Relaxed structures: SrTiO3

Films of SrTiO3 with (100) faces were cut to different thicknesses. Each has the bulk's composition, and bare surfaces. The in-plane lattice was held at the bulk's, and all atoms relaxed.

The (100) surface of SrTiO3 (I4/mcm), 5.6 Å film, relaxed in PBE (VASP):
20
Lattice="5.5636 0 0 0 7.9001 0 0 0 18.3274" pbc="T T F"
O 4.241 0 6.805
O 1.323 3.95 6.805
Sr 0 1.975 7.509
Sr 0 5.925 7.509
Ti 3.008 0 8.092
O 2.782 1.975 8.061
Ti 2.555 3.95 8.092
O 2.782 5.925 8.061
O 1.049 0 8.569
O 4.514 3.95 8.569
O 3.831 0 9.758
O 1.732 3.95 9.758
Ti 0.226 0 10.236
Ti 5.337 3.95 10.236
O 0 1.975 10.267
O 0 5.925 10.267
Sr 2.782 1.975 10.818
Sr 2.782 5.925 10.818
O 1.459 0 11.523
O 4.104 3.95 11.523

The (100) surface of SrTiO3 (I4/mcm), 8.3 Å film, relaxed in PBE (VASP):
30
Lattice="5.5636 0 0 0 7.9001 0 0 0 21.1095" pbc="T T F"
O 4.39 0 6.743
O 1.173 3.95 6.743
Sr 0 1.975 7.74
Sr 0 5.925 7.74
O 2.782 1.975 7.783
O 2.782 5.925 7.783
Ti 3.015 0 7.851
Ti 2.549 3.95 7.851
O 1.12 0 8.911
O 4.444 3.95 8.911
O 3.937 0 9.447
O 1.626 3.95 9.447
Ti 0 0 10.555
O 0 1.975 10.555
Sr 2.782 1.975 10.555
Ti 0 3.95 10.555
O 0 5.925 10.555
Sr 2.782 5.925 10.555
O 1.626 0 11.663
O 3.937 3.95 11.663
O 4.444 0 12.199
O 1.12 3.95 12.199
Ti 2.549 0 13.258
O 2.782 1.975 13.326
Ti 3.015 3.95 13.258
O 2.782 5.925 13.326
Sr 0 1.975 13.369
Sr 0 5.925 13.369
O 1.173 0 14.366
O 4.39 3.95 14.366

The (100) surface of SrTiO3 (I4/mcm), 11.1 Å film, relaxed in PBE (VASP):
40
Lattice="5.5636 0 0 0 7.9001 0 0 0 23.8916" pbc="T T F"
O 4.424 0 6.732
O 1.139 3.95 6.732
Sr 0 1.975 7.718
Sr 0 5.925 7.718
Ti 3.052 0 7.848
O 2.782 1.975 7.767
Ti 2.511 3.95 7.848
O 2.782 5.925 7.767
O 1.137 0 8.899
O 4.426 3.95 8.899
O 3.951 0 9.435
O 1.612 3.95 9.435
Ti 0.134 0 10.502
O 0 1.975 10.534
Ti 5.429 3.95 10.502
O 0 5.925 10.534
Sr 2.782 1.975 10.598
Sr 2.782 5.925 10.598
O 1.554 0 11.73
O 4.009 3.95 11.73
O 4.336 0 12.161
O 1.228 3.95 12.161
Sr 0 1.975 13.294
Sr 0 5.925 13.294
Ti 2.916 0 13.389
O 2.782 1.975 13.358
Ti 2.647 3.95 13.389
O 2.782 5.925 13.358
O 1.17 0 14.457
O 4.394 3.95 14.457
O 3.919 0 14.993
O 1.645 3.95 14.993
Ti 0.271 0 16.043
Ti 5.293 3.95 16.043
O 0 1.975 16.124
O 0 5.925 16.124
Sr 2.782 1.975 16.174
Sr 2.782 5.925 16.174
O 1.642 0 17.16
O 3.921 3.95 17.16
